Relaxed structures: LaScTa2O8

In LaScTa2O8, one O atom in 16 (site 3 of 8) was replaced by N or P. All runs used one cell of 24 atoms, in which the atoms and the lattice relaxed.

LaScTa2O8 (P1), relaxed in PBEsol (VASP):
24
Lattice="0.1922 3.8917 5.4837 0.1922 -3.8921 5.4839 7.4774 -1.9459 0.2502" pbc="T T T"
O 6.031 -1.946 1.83
O 2.703 -1.946 2.468
O 4.566 0 2.725
O 7.313 -3.892 3.224
O 7.313 0 3.224
Sc 4.537 -1.946 3.521
Ta 1.382 -1.946 3.964
Ta 1.382 1.946 3.963
O 1.583 0 4.168
O 3.243 -1.946 5.042
O 3.243 1.946 5.042
O 5.236 -3.892 5.471
O 5.236 -0.001 5.47
O 0.646 -1.946 5.822
O 0.646 1.946 5.822
La 2.981 -3.892 6.409
La 2.981 0 6.408
Ta 6.399 -3.892 6.944
Ta 6.399 0 6.944
O 6.223 -1.946 7.314
O 2.895 -1.946 7.952
O 4.759 0 8.208
Sc 4.729 -1.946 9.005
O 1.775 0 9.651

N substituting for O (site 3 of 8) in LaScTa2O8 (P1), 1 in 16, spin-polarized, relaxed in PBEsol (VASP):
24
Lattice="0.1258 3.7254 5.2749 0.1954 -4.1025 5.5366 7.5435 -2.0336 0.2669" pbc="T T T"
O 6.035 -2.075 1.753
O 2.749 -2.058 2.492
O 4.599 -0.031 2.703
O 7.426 -0.339 3.008
Sc 4.595 -1.912 3.586
Ta 1.383 1.727 3.848
Ta 1.403 -2.205 3.971
O 1.623 -0.187 3.969
O 3.183 1.723 4.919
O 3.237 -2.263 5.045
O 5.258 -0.573 5.295
O 5.298 -4.447 5.433
O 0.548 1.778 5.637
N 0.649 -1.719 5.807
La 2.923 -0.273 6.307
La 3.015 -4.183 6.537
Ta 6.37 -0.275 6.802
Ta 6.412 -4.165 6.948
O 6.105 -2.255 7.25
O 2.908 -2.159 7.913
O 4.774 -0.192 8.085
O 7.53 -0.479 8.484
Sc 4.764 -2.043 8.993
O 1.631 -0.374 9.597

P substituting for O (site 3 of 8) in LaScTa2O8 (P1), 1 in 16, spin-polarized, relaxed in PBEsol (VASP):
24
Lattice="0.2464 3.6037 5.1771 -0.1512 -4.1423 5.5619 7.5793 -1.5473 0.1497" pbc="T T T"
La 2.628 0.211 1.154
O 6.154 -1.92 2.043
O 2.946 -1.831 2.468
O 4.679 0.168 2.812
Sc 4.634 -1.8 3.655
O 1.67 0.016 3.651
Ta 1.332 1.997 3.696
Ta 1.432 -1.993 3.791
O 2.931 1.899 4.869
O 2.989 -2.185 4.995
O 7.527 0.303 5.087
O 5.076 -0.603 5.395
P 7.367 -2.603 5.529
O 4.808 -4.453 5.642
La 2.896 -0.097 6.243
Ta 6.444 -0.422 6.73
Ta 5.983 -4.168 7.09
O 0.694 1.151 7.377
O 0.337 -2.574 7.491
O 6.071 -2.189 7.732
O 2.796 -1.832 7.889
O 4.95 -0.109 8.078
Sc 4.491 -1.878 9.048
O 1.273 -0.191 9.629
